Tetragonal Zr2TiAg from first principles

Zr2TiAg was built from Zr2TiCu (P4/mmm) by replacing Cu by Ag.

How was it computed?
PBEsol: plane-wave DFT (our DFT code), gave the structure
HSE06: hybrid DFT (our DFT code), relaxed for itself
PET-MAD-S 1.6: machine-learned potential, relaxed for itself
r2SCAN: meta-GGA DFT (VASP), relaxed for itself

Computing times, on virtual CPUs of a shared AMD EPYC server
Method | k-points | One run
PBEsol (our DFT code) | 12×12×5 | 22 s on 1 CPU
r2SCAN (VASP) | 12×12×5 | not given
MS1 (VASP) | 12×12×5 | not given
HSE06 (our DFT code) | 10×10×4 | 57 s on 4 CPUs
PET-MAD-S 1.6 | n/a | under 1 s on 1 CPU
One run is the wall time to compute the 4-atom cell from scratch, at fixed geometry with those k-points, plus any analysis of its bands, orbitals and charges, which differs between methods.

The Fermi velocity is from interpolated bands, which at times puts it 10 to 20% too low. HSE06 tends to make a metal's bands too wide and its moments too large, so a GGA is often nearer to measurement. The density of states is a broadened average over interpolated bands, and can be 20% or more from the value at the Fermi level itself.

Where are the atoms?
The crystal is tetragonal (P4/mmm). Its primitive cell in POSCAR format:
Zr2TiAg
1.0
0 0 3.0639
-3.0639 0 0
0 -8.2582 0
Ti Ag Zr
1 1 2
Direct
0.5 0.5 0
0.5 0.5 0.5
0 0 0.2457
0 0 0.7543

What is known of its stability?
At 0 K, PBEsol finds no imaginary vibration at the zone centre, though PET-MAD-S 1.6 finds it unstable, with imaginary vibration in a supercell of 64 atoms (down to 67i cm⁻¹).

What does the calculation predict?
Property | PBEsol | HSE06 | PET-MAD-S 1.6 | r2SCAN
Formation energy (eV/atom) | −0.087 | −0.045 | −0.009 | −0.063
Volume per atom (Å³) | 19.38 | 20.16 | 20.36 | 20.10
Bulk modulus (GPa) | 112 | 105 | 96 | 106
Density of states at E_F (states/eV per atom) | 0.83 | 0.59 | n/a | 0.81
Shear modulus (GPa) | 44 | 55 | 29 | 45
Debye temperature from elasticity (K) | 306 | 344 | 253 | 310
Highest phonon at Γ (cm⁻¹) | 248 | 250 | 207 | 242
Mean Fermi velocity (10⁵ m/s) | 2.6 | 2.9 | n/a | 2.5

It has no band gap in PBEsol. It has none in HSE06 either.